Computed properties of EuYRu4Al6 (P6/mmm)

EuYRu4Al6 was derived from EuRu2Al3 (P6/mmm; itself made from EuCu2Al3 by substitution) by replacing 50% of the Eu by Y in an ordered pattern.

PBEsol: plane-wave DFT (VASP), gave the structure
MACE-MPA-0: machine-learned potential, relaxed for itself

Computing times, on virtual CPUs of a shared server
Method | k-points | One run
PBEsol (VASP) | 7×7×4 | 9.1 min on 16 CPUs
MACE-MPA-0 | n/a | under 1 s on 1 CPU
One run is the wall time to compute the 12-atom cell from scratch, at fixed geometry with those k-points, plus any analysis of its bands, orbitals and charges, which differs between methods.

The density of states is a broadened average over interpolated bands, and can be 20% or more from the value at the Fermi level itself. PBEsol: Without U the 4f levels lie too near the Fermi level. The spins were started parallel, and another order may lie lower.

Property | Method and value
Formation energy (eV/atom) | PBEsol gives −0.503, MACE-MPA-0 gives −0.518
Spin moment per atom (μB) | PBEsol gives 0.60
Volume per atom (Å³) | PBEsol gives 17.01, MACE-MPA-0 gives 17.54
Bulk modulus (GPa) | MACE-MPA-0 gives 117
Density of states within 0.4 eV of E_F (states/eV per atom) | PBEsol gives 1.07

It has no band gap in PBEsol, and the states at the Fermi level are mainly Ru d and Eu f.

At 0 K, MACE-MPA-0 finds no imaginary vibration in a supercell of 48 atoms. Its PBEsol energy of mixing from EuRu2Al3 and YRu2Al3 in the P6/mmm structure is +3 meV/atom.

The crystal is hexagonal (P6/mmm). Its primitive cell in extended XYZ format, in Å:
12
Lattice="5.4234 0 0 -2.7117 4.6968 0 0 0 8.0129" pbc="T T T"
Al 2.712 0 1.999
Al 2.712 0 6.014
Al -1.356 2.348 1.999
Al -1.356 2.348 6.014
Al 1.356 2.348 1.999
Al 1.356 2.348 6.014
Ru 0 3.131 0
Ru 0 3.131 4.006
Ru 2.712 1.566 0
Ru 2.712 1.566 4.006
Y 0 0 0
Eu 0 0 4.006